Relaxed structures: Sn2GeSi

In Sn2GeSi, every Si atom was replaced by C or Pb. Each began in the structure of Sn2GeSi, and the atoms and the lattice relaxed within its symmetry.

Sn2GeC (Pmm2), unstable to distortion according to a learned potential, relaxed in PBEsol (GPAW) (doubtful):
{"group": "Pmm2", "cell": {"a": 3.317, "b": 4.248, "c": 5.973}, "sites": [["C", "1a", 0, 0, 0.5013], ["Ge", "1c", 0.5, 0, 0.6904], ["Sn", "1b", 0, 0.5, 0.3567], ["Sn", "1d", 0.5, 0.5, 0.9516]]}
